PdCuCoSn (Pmm2)

PdCuCoSn was derived from AgCuNiSn (Pmm2; itself made from Ag3Sn by substitution) by replacing Ag by Pd, then replacing Ni by Co.

How was it computed?
PBEsol: plane-wave DFT (VASP), gave the structure
PET-OMat-S: machine-learned potential, relaxed for itself

Computing times, on virtual CPUs of a shared server
Method | k-points | One run
PBEsol (VASP) | 9×7×8 | 3.7 min on 6 CPUs
PET-OMat-S | n/a | under 1 s on 1 CPU
One run is the wall time to compute the 8-atom cell from scratch, at fixed geometry with those k-points, plus any analysis of its bands, orbitals and charges, which differs between methods.

The density of states is a broadened average over interpolated bands, and can be 20% or more from the value at the Fermi level itself. Bulk PdCuCoSn was computed with parallel spins. At its relaxed geometry under PBEsol, one antiparallel start ends within 15 meV per magnetic atom, so the true order is left open.

Where are the atoms?
The crystal is orthorhombic (Pmm2). Its primitive cell in extended XYZ format, in Å:
8
Lattice="4.3567 0 0 0 5.4165 0 0 0 4.7481" pbc="T T T"
Co 2.178 0 3.176
Co 0 2.708 1.543
Cu 2.178 1.365 0.764
Cu 2.178 4.051 0.764
Pd 0 1.359 4.011
Pd 0 4.058 4.011
Sn 0 0 1.631
Sn 2.178 2.708 3.09

What is known of its stability?
At 0 K, PET-OMat-S finds no imaginary vibration in a supercell of 64 atoms.

What does the calculation predict?
Property | Method and value
Formation energy (eV/atom) | PBEsol gives −0.083, PET-OMat-S gives −0.046
Spin moment per atom (μB) | PBEsol gives 0.24
Volume per atom (Å³) | PBEsol gives 14.01, PET-OMat-S gives 14.73
Bulk modulus (GPa) | PET-OMat-S gives 125
Density of states at E_F (states/eV per atom) | PBEsol gives 0.92

It has no band gap in PBEsol, and the states at the Fermi level are mainly Co d.